Relaxed structures: Nb2CN

Films of Nb2CN with (11-20) faces were cut to different thicknesses. Each has the bulk's composition, and bare surfaces. The in-plane lattice was held at the bulk's, and all atoms relaxed.

Nb2CN (P-6m2), relaxed in PBEsol (Quantum ESPRESSO):
{"group": "P-6m2", "cell": {"a": 2.982, "c": 5.693}, "sites": [["C", "1a", 0, 0, 0], ["N", "1b", 0, 0, 0.5], ["Nb", "2h", "1/3", "2/3", 0.2483]]}

The (11-20) surface of Nb2CN (P-6m2), 4.5 Å film, relaxed in PBEsol (Quantum ESPRESSO):
12
Lattice="5.6932 0 0 0 5.1644 0 0 0 15.9799" pbc="T T F"
Nb 1.421 0.984 6.603
Nb 4.273 0.984 6.603
N 2.847 2.443 6.693
C 0 2.488 6.658
C 0 0.018 7.99
Nb 1.422 3.429 7.99
Nb 4.271 3.429 7.99
N 2.847 5.146 7.99
N 2.847 2.443 9.287
C 0 2.488 9.322
Nb 1.421 0.984 9.377
Nb 4.273 0.984 9.377

The (11-20) surface of Nb2CN (P-6m2), 6.0 Å film, relaxed in PBEsol (Quantum ESPRESSO):
16
Lattice="5.6932 0 0 0 5.1644 0 0 0 17.4699" pbc="T T F"
Nb 1.424 0.995 6.607
Nb 4.269 0.995 6.607
N 2.847 2.426 6.742
C 0 2.465 6.68
C 0 0.014 7.963
Nb 1.42 3.443 7.994
Nb 4.273 3.443 7.994
N 2.847 5.156 7.956
Nb 1.42 0.86 9.475
Nb 4.273 0.86 9.475
C 0 2.596 9.506
N 2.847 2.574 9.514
N 2.847 5.008 10.727
C 0 5.047 10.79
Nb 1.424 3.577 10.863
Nb 4.269 3.577 10.863

The (11-20) surface of Nb2CN (P-6m2), 7.4 Å film, relaxed in PBEsol (Quantum ESPRESSO):
20
Lattice="5.6932 0 0 0 5.1644 0 0 0 18.9599" pbc="T T F"
Nb 1.425 0.992 6.602
Nb 4.268 0.992 6.602
C 0 2.462 6.687
N 2.847 2.426 6.752
C 0 0.009 7.942
Nb 1.421 3.438 7.998
Nb 4.272 3.438 7.998
N 2.847 5.161 7.967
Nb 1.422 0.861 9.48
Nb 4.271 0.861 9.48
C 0 2.604 9.48
N 2.847 2.598 9.48
C 0 0.009 11.018
Nb 1.421 3.438 10.962
Nb 4.272 3.438 10.962
N 2.847 5.161 10.993
N 2.847 2.426 12.208
C 0 2.462 12.273
Nb 1.425 0.992 12.358
Nb 4.268 0.992 12.358

The (11-20) surface of Nb2CN (P-6m2), 8.9 Å film, relaxed in PBEsol (Quantum ESPRESSO):
24
Lattice="5.6932 0 0 0 5.1644 0 0 0 20.4498" pbc="T T F"
Nb 1.425 0.995 6.597
Nb 4.268 0.995 6.597
C 0 2.463 6.679
N 2.847 2.426 6.75
C 0 0.008 7.925
Nb 1.42 3.437 7.986
Nb 4.273 3.437 7.986
N 2.847 5.157 7.955
Nb 1.419 0.855 9.488
Nb 4.274 0.855 9.488
C 0 2.598 9.465
N 2.847 2.595 9.489
C 0 0.016 10.985
N 2.847 0.013 10.96
Nb 1.419 3.438 10.962
Nb 4.274 3.438 10.962
Nb 1.42 0.854 12.464
Nb 4.273 0.854 12.464
C 0 2.59 12.525
N 2.847 2.575 12.495
N 2.847 5.008 13.7
C 0 5.045 13.771
Nb 1.425 3.578 13.852
Nb 4.268 3.578 13.852
